Relaxed structures: In3As2Sb

One point defect at a time was put into In3As2Sb: In vacancy (site 1 of 6); In vacancy (site 5 of 6); As-on-Sb antisite (site 2 of 2). The perfect cell has 24 atoms. Its lattice was held, and the atoms relaxed.

In3As2Sb (P1), relaxed in r2SCAN (VASP):
24
Lattice="-2.5642 -4.4337 7.2301 -2.5642 4.4337 7.2301 -8.9405 2.2168 -7.218" pbc="T T T"
Sb -8.925 2.217 -7.181
In -7.638 0 -2.691
As -7.239 2.217 -1.193
In -4.747 2.217 -0.221
Sb -11.489 2.217 0.049
In -8.848 -2.217 0.949
In -8.848 2.216 0.949
As -4.307 0 1.221
In -1.805 0 2.187
As -8.543 0 2.415
As -8.543 4.433 2.415
In -6.042 0 3.21
In -6.042 4.434 3.21
As -12.733 0 3.597
As -12.733 4.434 3.597
In -10.202 0 4.54
Sb -5.557 -2.216 4.816
Sb -5.557 2.217 4.816
In -2.883 -2.217 5.622
In -2.883 2.217 5.622
As -9.804 2.217 6.037
In -7.311 2.217 7.009
As -6.872 0 8.452
In -4.369 0 9.417

In3As2Sb (P1), relaxed in PBEsol (VASP):
24
Lattice="-2.5563 -4.4193 7.1966 -2.5563 4.4193 7.1966 -8.8977 2.2097 -7.1791" pbc="T T T"
Sb -8.886 2.209 -7.14
In -7.602 0 -2.675
As -7.208 2.21 -1.187
In -4.725 2.21 -0.219
Sb -11.442 2.209 0.057
In -8.809 -2.21 0.948
In -8.809 2.21 0.948
As -4.291 0 1.216
In -1.802 0 2.178
As -8.509 0 2.406
As -8.509 4.419 2.406
In -6.017 0 3.201
In -6.017 4.419 3.201
As -12.676 0 3.583
As -12.676 4.419 3.583
In -10.158 0 4.522
Sb -5.531 -2.21 4.798
Sb -5.531 2.21 4.798
In -2.869 -2.21 5.599
In -2.869 2.209 5.599
As -9.765 2.21 6.01
In -7.281 2.21 6.977
As -6.848 0 8.413
In -4.358 0 9.375

A neutral In vacancy (site 1 of 6) in In3As2Sb (P1), 24-atom cell, relaxed in r2SCAN (VASP):
23
Lattice="-2.5642 -4.4337 7.2301 -2.5642 4.4337 7.2301 -8.9405 2.2168 -7.218" pbc="T T T"
In -7.747 0.047 -2.788
As -7.332 2.215 -1.238
In -4.817 2.252 -0.306
Sb -9.347 -2.183 0.727
In -9.065 2.217 0.837
As -4.419 0.016 1.177
As -8.626 -0.029 2.335
As -8.648 4.481 2.288
In -2.163 -0.014 2.569
In -6.093 -0.028 3.244
In -6.157 4.49 3.192
In -10.336 -0.036 4.465
Sb -5.486 -2.241 4.849
Sb -5.659 2.264 4.807
In -2.783 -2.827 5.806
In -2.929 2.757 5.786
As -9.966 2.23 6.008
Sb -2.669 -0.024 6.893
In -7.426 2.189 7.004
As -6.963 -0.012 8.43
In -4.354 -0.012 9.151
As -3.933 -2.137 10.784
As -3.894 2.118 10.755

A neutral In vacancy (site 1 of 6) in In3As2Sb (P1), 24-atom cell, relaxed in PBEsol (VASP):
23
Lattice="-2.5563 -4.4193 7.1966 -2.5563 4.4193 7.1966 -8.8977 2.2097 -7.1791" pbc="T T T"
In -7.703 0.049 -2.783
As -7.301 2.209 -1.233
In -4.794 2.252 -0.307
Sb -9.334 -2.17 0.694
In -9.029 2.211 0.836
As -4.407 0.022 1.17
As -8.594 -0.029 2.318
As -8.615 4.475 2.264
In -2.176 -0.018 2.59
In -6.067 -0.029 3.236
In -6.137 4.495 3.197
In -10.289 -0.033 4.443
Sb -5.637 2.263 4.796
Sb -5.423 -2.223 4.853
In -2.734 -2.852 5.804
In -2.911 2.736 5.767
As -9.927 2.227 5.966
Sb -2.666 -0.04 6.832
In -7.405 2.18 6.983
As -6.942 -0.013 8.405
In -4.338 -0.012 9.095
As -3.925 -2.119 10.739
As -3.884 2.097 10.712

A neutral In vacancy (site 5 of 6) in In3As2Sb (P1), 24-atom cell, spin-polarized, relaxed in r2SCAN (VASP):
23
Lattice="-2.5642 -4.4337 7.2301 -2.5642 4.4337 7.2301 -8.9405 2.2168 -7.218" pbc="T T T"
In -7.618 -0.002 -2.594
As -7.278 2.314 -1.258
In -4.853 2.198 -0.235
Sb -11.479 2.257 0.061
Sb -11.481 6.624 0.061
In -8.768 2.151 0.945
In -8.773 -2.16 0.954
As -4.29 -0.004 1.22
In -1.804 0.082 2.252
As -8.587 4.426 2.41
As -8.679 0.001 2.543
In -6.137 0.001 3.124
In -6.064 4.432 3.187
As -12.5 0.01 3.623
As -12.712 4.433 3.573
Sb -5.559 -2.198 4.828
Sb -5.558 2.194 4.831
In -2.805 2.225 5.491
In -2.852 -2.209 5.615
As -9.832 2.126 5.991
In -7.399 2.22 7.007
As -6.874 -0.01 8.435
In -4.383 -0.074 9.469

A neutral In vacancy (site 5 of 6) in In3As2Sb (P1), 24-atom cell, spin-polarized, relaxed in PBEsol (VASP):
23
Lattice="-2.5563 -4.4193 7.1966 -2.5563 4.4193 7.1966 -8.8977 2.2097 -7.1791" pbc="T T T"
In -7.569 -0.005 -2.535
As -7.269 2.369 -1.294
In -4.86 2.195 -0.238
Sb -11.421 2.257 0.071
Sb -11.423 6.598 0.072
In -8.705 -2.138 0.945
In -8.697 2.122 0.94
As -4.288 0.001 1.217
In -1.802 0.094 2.25
As -8.57 4.408 2.401
As -8.71 -0.002 2.58
In -6.147 0.008 3.106
In -6.048 4.415 3.173
As -12.363 0.008 3.621
As -12.64 4.421 3.561
Sb -5.543 -2.185 4.809
Sb -5.525 2.18 4.82
In -2.768 2.221 5.446
In -2.84 -2.198 5.589
As -9.806 2.049 5.92
In -7.391 2.214 6.974
As -6.84 -0.013 8.4
In -4.36 -0.082 9.44

A neutral As-on-Sb antisite (site 2 of 2) in In3As2Sb (P1), 24-atom cell, relaxed in r2SCAN (VASP):
24
Lattice="-2.5642 -4.4337 7.2301 -2.5642 4.4337 7.2301 -8.9405 2.2168 -7.218" pbc="T T T"
In -7.665 0 -2.688
As -7.205 2.217 -1.204
In -4.677 2.217 -0.296
Sb -11.47 2.193 0.041
In -8.861 -2.205 0.935
In -8.801 2.205 0.96
As -4.305 0.003 1.223
In -1.802 -0.01 2.184
As -8.507 -0.018 2.437
As -8.54 4.452 2.425
In -6.007 -0.081 3.274
In -6.027 4.513 3.268
As -12.735 0 3.594
In -10.205 0 4.535
As -5.584 -2.218 4.801
Sb -5.552 2.218 4.81
In -3.043 -2.211 5.582
In -2.877 2.211 5.632
As -9.798 2.217 6.035
In -7.296 2.217 7.012
Sb -2.572 -4.409 7.245
As -6.871 -0.002 8.454
In -4.36 0.009 9.407
As -3.844 2.217 10.841

A neutral As-on-Sb antisite (site 2 of 2) in In3As2Sb (P1), 24-atom cell, relaxed in PBEsol (VASP):
24
Lattice="-2.5563 -4.4193 7.1966 -2.5563 4.4193 7.1966 -8.8977 2.2097 -7.1791" pbc="T T T"
In -7.63 0.001 -2.672
As -7.175 2.211 -1.197
In -4.656 2.21 -0.292
Sb -11.421 2.18 0.052
In -8.823 -2.195 0.932
In -8.762 2.199 0.96
As -4.288 0.004 1.218
In -1.797 -0.009 2.174
As -8.472 -0.016 2.429
As -8.507 4.439 2.416
In -5.981 -0.08 3.263
In -6.002 4.498 3.256
As -12.68 0 3.581
As -12.728 4.42 3.61
In -10.162 0.002 4.518
As -5.561 -2.211 4.782
Sb -5.524 2.212 4.789
In -3.03 -2.206 5.558
In -2.861 2.198 5.612
As -9.757 2.211 6.009
In -7.264 2.211 6.978
Sb -2.567 -4.397 7.213
As -6.848 -0.002 8.415
In -4.349 0.009 9.366
